Relaxed structures: GeScSbTe4

A uniaxial stress strained GeScSbTe4 along [001]. Positive strain is tensile. The atoms and the rest of the lattice relaxed, so that the only stress is the imposed one.

GeScSbTe4 (I-4m2), -0.75% uniaxial strain along [001], relaxed in PBE (VASP):
{"group": "I-4m2", "cell": {"a": 6.029, "c": 11.933}, "sites": [["Ge", "2a", 0, 0, 0], ["Sb", "2b", 0, 0, 0.5], ["Sc", "2d", 0, 0.5, 0.75], ["Te", "4e", 0, 0, 0.246], ["Te", "4f", 0, 0.5, 0.5041]]}

GeScSbTe4 (I-4m2), +0.75% uniaxial strain along [001], relaxed in PBE (VASP):
{"group": "I-4m2", "cell": {"a": 6.022, "c": 12.113}, "sites": [["Ge", "2a", 0, 0, 0], ["Sb", "2b", 0, 0, 0.5], ["Sc", "2d", 0, 0.5, 0.75], ["Te", "4e", 0, 0, 0.2467], ["Te", "4f", 0, 0.5, 0.5068]]}

GeScSbTe4 (I-4m2), +1.5% uniaxial strain along [001], relaxed in PBE (VASP):
{"group": "I-4m2", "cell": {"a": 6.019, "c": 12.203}, "sites": [["Ge", "2a", 0, 0, 0], ["Sb", "2b", 0, 0, 0.5], ["Sc", "2d", 0, 0.5, 0.75], ["Te", "4e", 0, 0, 0.2472], ["Te", "4f", 0, 0.5, 0.5082]]}

GeScSbTe4 (I-4m2), +1.5% uniaxial strain along [001], other dimensions held, relaxed in PBE (VASP):
{"group": "I-4m2", "cell": {"a": 6.025, "c": 12.203}, "sites": [["Ge", "2a", 0, 0, 0], ["Sb", "2b", 0, 0, 0.5], ["Sc", "2d", 0, 0.5, 0.75], ["Te", "4e", 0, 0, 0.2472], ["Te", "4f", 0, 0.5, 0.5082]]}
